Relaxed structures: NaScIn2Cl6

In NaScIn2Cl6, every Sc atom was replaced by Ga, Y or La. Each began in the structure of NaScIn2Cl6, and the atoms and the lattice relaxed within its symmetry.

NaScIn2Cl6 (R3), relaxed in r2SCAN+SOC (our DFT code):
{"group": "R3", "cell": {"a": 7.336, "c": 17.637}, "sites": [["Cl", "9b", 0.0136, 0.4481, 0.2409], ["Cl", "9b", 0.1158, 0.7543, 0.0786], ["In", "3a", 0, 0, 0.2706], ["In", "3a", 0, 0, 0.7697], ["Na", "3a", 0, 0, 0.0003], ["Sc", "3a", 0, 0, 0.4976]]}

NaGaIn2Cl6 (R-3), relaxed in PBEsol (our DFT code):
{"group": "R-3", "cell": {"a": 7.339, "c": 16.345}, "sites": [["Cl", "18f", 0.0404, 0.4529, 0.7508], ["Ga", "3a", 0, 0, 0], ["In", "6c", 0, 0, 0.2371], ["Na", "3b", 0, 0, 0.5]]}

NaGaIn2Cl6 (R-3), relaxed in rev-vdW-DF2 (VASP):
{"group": "R-3", "cell": {"a": 7.271, "c": 16.773}, "sites": [["Cl", "18f", 0.0316, 0.4574, 0.7486], ["Ga", "3a", 0, 0, 0], ["In", "6c", 0, 0, 0.2442], ["Na", "3b", 0, 0, 0.5]]}

NaGaIn2Cl6 (R-3), relaxed in r2SCAN+SOC (our DFT code):
{"group": "R-3", "cell": {"a": 7.326, "c": 16.773}, "sites": [["Cl", "18f", 0.0357, 0.4622, 0.749], ["Ga", "3a", 0, 0, 0], ["In", "6c", 0, 0, 0.2369], ["Na", "3b", 0, 0, 0.5]]}

NaGaIn2Cl6 (R-3), relaxed in HSE06 (our DFT code):
{"group": "R-3", "cell": {"a": 7.395, "c": 16.978}, "sites": [["Cl", "18f", 0.0382, 0.4631, 0.748], ["Ga", "3a", 0, 0, 0], ["In", "6c", 0, 0, 0.2356], ["Na", "3b", 0, 0, 0.5]]}

NaGaIn2Cl6 (R-3), relaxed in optB88-vdW (SIESTA):
{"group": "R-3", "cell": {"a": 7.307, "c": 16.668}, "sites": [["Cl", "18f", 0.0305, 0.4533, 0.75], ["Ga", "3a", 0, 0, 0], ["In", "6c", 0, 0, 0.248], ["Na", "3b", 0, 0, 0.5]]}

NaYIn2Cl6 (R3), relaxed in PBEsol (our DFT code):
{"group": "R3", "cell": {"a": 7.427, "c": 18.126}, "sites": [["Cl", "9b", 0.0907, 0.3345, 0.5721], ["Cl", "9b", 0.0953, 0.7326, 0.0734], ["In", "3a", 0, 0, 0.2784], ["In", "3a", 0, 0, 0.7817], ["Na", "3a", 0, 0, 0.0021], ["Y", "3a", 0, 0, 0.4975]]}

NaYIn2Cl6 (R3), relaxed in rev-vdW-DF2 (VASP):
{"group": "R3", "cell": {"a": 7.485, "c": 17.764}, "sites": [["Cl", "9b", 0.0025, 0.4256, 0.2437], ["Cl", "9b", 0.0965, 0.7409, 0.076], ["In", "3a", 0, 0, 0.2663], ["In", "3a", 0, 0, 0.7703], ["Na", "3a", 0, 0, 0.0018], ["Y", "3a", 0, 0, 0.4988]]}

NaYIn2Cl6 (R3), relaxed in r2SCAN+SOC (our DFT code):
{"group": "R3", "cell": {"a": 7.499, "c": 18.235}, "sites": [["Cl", "9b", 0.1007, 0.3356, 0.5731], ["Cl", "9b", 0.1043, 0.7453, 0.074], ["In", "3a", 0, 0, 0.2771], ["In", "3a", 0, 0, 0.7787], ["Na", "3a", 0, 0, 0.0015], ["Y", "3a", 0, 0, 0.4979]]}

NaYIn2Cl6 (R3), relaxed in optB88-vdW (SIESTA):
{"group": "R3", "cell": {"a": 7.522, "c": 17.247}, "sites": [["Cl", "9b", 0.0087, 0.4242, 0.2495], ["Cl", "9b", 0.0929, 0.7401, 0.0777], ["In", "3a", 0, 0, 0.2529], ["In", "3a", 0, 0, 0.7596], ["Na", "3a", 0, 0, 0.0019], ["Y", "3a", 0, 0, 0.5001]]}

NaLaIn2Cl6 (R3), relaxed in rev-vdW-DF2 (VASP):
{"group": "R3", "cell": {"a": 7.649, "c": 18.197}, "sites": [["Cl", "9b", 0.0846, 0.7296, 0.0719], ["Cl", "9b", 0.0869, 0.3496, 0.5752], ["In", "3a", 0, 0, 0.2724], ["In", "3a", 0, 0, 0.778], ["La", "3a", 0, 0, 0.5007], ["Na", "3a", 0, 0, 0.0042]]}

NaLaIn2Cl6 (R3), relaxed in r2SCAN+SOC (our DFT code):
{"group": "R3", "cell": {"a": 7.682, "c": 18.642}, "sites": [["Cl", "9b", 0.0945, 0.7346, 0.0698], ["Cl", "9b", 0.098, 0.3539, 0.5721], ["In", "3a", 0, 0, 0.2819], ["In", "3a", 0, 0, 0.7848], ["La", "3a", 0, 0, 0.5004], ["Na", "3a", 0, 0, 0.0035]]}

NaLaIn2Cl6 (R3), relaxed in optB88-vdW (SIESTA):
{"group": "R3", "cell": {"a": 7.688, "c": 17.631}, "sites": [["Cl", "9b", 0.0816, 0.7224, 0.0707], ["Cl", "9b", 0.0859, 0.3537, 0.5777], ["In", "3a", 0, 0, 0.2641], ["In", "3a", 0, 0, 0.774], ["La", "3a", 0, 0, 0.5041], ["Na", "3a", 0, 0, 0.0092]]}

NaYIn2Cl6 (R3), held on the lattice of NaScIn2Cl6, relaxed in r2SCAN (our DFT code):
{"group": "R3", "cell": {"a": 7.335, "c": 17.637}, "sites": [["Cl", "9b", 0.0941, 0.3364, 0.5773], ["Cl", "9b", 0.0965, 0.7446, 0.0758], ["In", "3a", 0, 0, 0.2663], ["In", "3a", 0, 0, 0.7695], ["Na", "3a", 0, 0, 0.0019], ["Y", "3a", 0, 0, 0.4993]]}

NaYIn2Cl6 (R3), held on the lattice of NaScIn2Cl6, relaxed in PBEsol (our DFT code):
{"group": "R3", "cell": {"a": 7.282, "c": 17.441}, "sites": [["Cl", "9b", 0.0895, 0.3375, 0.576], ["Cl", "9b", 0.0914, 0.7335, 0.0738], ["In", "3a", 0, 0, 0.2695], ["In", "3a", 0, 0, 0.7747], ["Na", "3a", 0, 0, 0.0035], ["Y", "3a", 0, 0, 0.4994]]}

NaYIn2Cl6 (R3), held on the lattice of NaScIn2Cl6, relaxed in rev-vdW-DF2 (VASP):
{"group": "R3", "cell": {"a": 7.364, "c": 17.067}, "sites": [["Cl", "9b", 0.0038, 0.4215, 0.2489], ["Cl", "9b", 0.0908, 0.7434, 0.0784], ["In", "3a", 0, 0, 0.2517], ["In", "3a", 0, 0, 0.7615], ["Na", "3a", 0, 0, 0.0015], ["Y", "3a", 0, 0, 0.4999]]}

NaYIn2Cl6 (R3), held on the lattice of NaScIn2Cl6, relaxed in r2SCAN+SOC (our DFT code):
{"group": "R3", "cell": {"a": 7.335, "c": 17.64}, "sites": [["Cl", "9b", 0.0941, 0.3364, 0.5773], ["Cl", "9b", 0.0965, 0.7445, 0.0758], ["In", "3a", 0, 0, 0.2665], ["In", "3a", 0, 0, 0.7696], ["Na", "3a", 0, 0, 0.0019], ["Y", "3a", 0, 0, 0.4993]]}

NaYIn2Cl6 (R3), held on the lattice of NaScIn2Cl6, relaxed in HSE06 (our DFT code):
{"group": "R3", "cell": {"a": 7.384, "c": 18.016}, "sites": [["Cl", "9b", 0.0944, 0.3339, 0.5754], ["Cl", "9b", 0.0991, 0.7454, 0.0762], ["In", "3a", 0, 0, 0.2702], ["In", "3a", 0, 0, 0.7723], ["Na", "3a", 0, 0, 0.0011], ["Y", "3a", 0, 0, 0.4982]]}
